Relaxed structures: Ta4NbMo

In Ta4NbMo, every Nb atom was replaced by V, Cr, Zr or Hf. Each began in the structure of Ta4NbMo, and the atoms and the lattice relaxed within its symmetry.

Ta4VMo (Amm2), relaxed in PBEsol (GPAW):
{"group": "Amm2", "cell": {"a": 4.562, "b": 3.203, "c": 13.565}, "sites": [["Mo", "2b", 0.5, 0, 0.5014], ["Ta", "2a", 0, 0, 0.0041], ["Ta", "2a", 0, 0, 0.3264], ["Ta", "2b", 0.5, 0, 0.1632], ["Ta", "2b", 0.5, 0, 0.8367], ["V", "2a", 0, 0, 0.6682]]}

Ta4VMo (Amm2), relaxed in TM (VASP):
{"group": "Amm2", "cell": {"a": 4.581, "b": 3.219, "c": 13.632}, "sites": [["Mo", "2b", 0.5, 0, 0.4987], ["Ta", "2a", 0, 0, 0.6738], ["Ta", "2a", 0, 0, 0.9958], ["Ta", "2b", 0.5, 0, 0.1632], ["Ta", "2b", 0.5, 0, 0.8368], ["V", "2a", 0, 0, 0.3316]]}

Ta4CrMo (Amm2), relaxed in PBEsol (GPAW):
{"group": "Amm2", "cell": {"a": 4.569, "b": 3.177, "c": 13.388}, "sites": [["Cr", "2a", 0, 0, 0.3325], ["Mo", "2b", 0.5, 0, 0.4988], ["Ta", "2a", 0, 0, 0.6772], ["Ta", "2a", 0, 0, 0.9929], ["Ta", "2b", 0.5, 0, 0.1622], ["Ta", "2b", 0.5, 0, 0.8364]]}

Ta4CrMo (Amm2), relaxed in TM (VASP):
{"group": "Amm2", "cell": {"a": 4.591, "b": 3.189, "c": 13.44}, "sites": [["Cr", "2a", 0, 0, 0.3325], ["Mo", "2b", 0.5, 0, 0.4988], ["Ta", "2a", 0, 0, 0.6781], ["Ta", "2a", 0, 0, 0.9924], ["Ta", "2b", 0.5, 0, 0.1619], ["Ta", "2b", 0.5, 0, 0.8363]]}

ZrTa4Mo (Amm2), relaxed in PBEsol (GPAW):
{"group": "Amm2", "cell": {"a": 4.693, "b": 3.261, "c": 13.952}, "sites": [["Mo", "2b", 0.5, 0, 0.5008], ["Ta", "2a", 0, 0, 0.0028], ["Ta", "2a", 0, 0, 0.6615], ["Ta", "2b", 0.5, 0, 0.1613], ["Ta", "2b", 0.5, 0, 0.8416], ["Zr", "2a", 0, 0, 0.3319]]}

ZrTa4Mo (Amm2), relaxed in TM (VASP):
{"group": "Amm2", "cell": {"a": 4.716, "b": 3.28, "c": 14.035}, "sites": [["Mo", "2b", 0.5, 0, 0.501], ["Ta", "2a", 0, 0, 0.003], ["Ta", "2a", 0, 0, 0.6612], ["Ta", "2b", 0.5, 0, 0.1614], ["Ta", "2b", 0.5, 0, 0.8417], ["Zr", "2a", 0, 0, 0.3317]]}

HfTa4Mo (Amm2), relaxed in PBEsol (GPAW):
{"group": "Amm2", "cell": {"a": 4.679, "b": 3.265, "c": 13.947}, "sites": [["Hf", "2a", 0, 0, 0.3315], ["Mo", "2b", 0.5, 0, 0.5003], ["Ta", "2a", 0, 0, 0.0027], ["Ta", "2a", 0, 0, 0.6617], ["Ta", "2b", 0.5, 0, 0.1624], ["Ta", "2b", 0.5, 0, 0.8414]]}

HfTa4Mo (Amm2), relaxed in TM (VASP):
{"group": "Amm2", "cell": {"a": 4.692, "b": 3.281, "c": 14.011}, "sites": [["Hf", "2a", 0, 0, 0.6686], ["Mo", "2b", 0.5, 0, 0.4997], ["Ta", "2a", 0, 0, 0.3379], ["Ta", "2a", 0, 0, 0.9975], ["Ta", "2b", 0.5, 0, 0.159], ["Ta", "2b", 0.5, 0, 0.8373]]}

HfTa4Mo (Amm2), held on the lattice of Ta4NbMo, relaxed in r2SCAN (VASP):
{"group": "Amm2", "cell": {"a": 4.667, "b": 3.27, "c": 13.844}, "sites": [["Hf", "2a", 0, 0, 0.6687], ["Mo", "2b", 0.5, 0, 0.4999], ["Ta", "2a", 0, 0, 0.3379], ["Ta", "2a", 0, 0, 0.9975], ["Ta", "2b", 0.5, 0, 0.1586], ["Ta", "2b", 0.5, 0, 0.8373]]}

HfTa4Mo (Amm2), held on the lattice of Ta4NbMo, relaxed in PBEsol (GPAW):
{"group": "Amm2", "cell": {"a": 4.624, "b": 3.244, "c": 13.755}, "sites": [["Hf", "2a", 0, 0, 0.3317], ["Mo", "2b", 0.5, 0, 0.5001], ["Ta", "2a", 0, 0, 0.0026], ["Ta", "2a", 0, 0, 0.6624], ["Ta", "2b", 0.5, 0, 0.1629], ["Ta", "2b", 0.5, 0, 0.8404]]}

HfTa4Mo (Amm2), held on the lattice of Ta4NbMo, relaxed in TM (VASP):
{"group": "Amm2", "cell": {"a": 4.643, "b": 3.26, "c": 13.832}, "sites": [["Hf", "2a", 0, 0, 0.3316], ["Mo", "2b", 0.5, 0, 0.5002], ["Ta", "2a", 0, 0, 0.0024], ["Ta", "2a", 0, 0, 0.6626], ["Ta", "2b", 0.5, 0, 0.163], ["Ta", "2b", 0.5, 0, 0.8403]]}
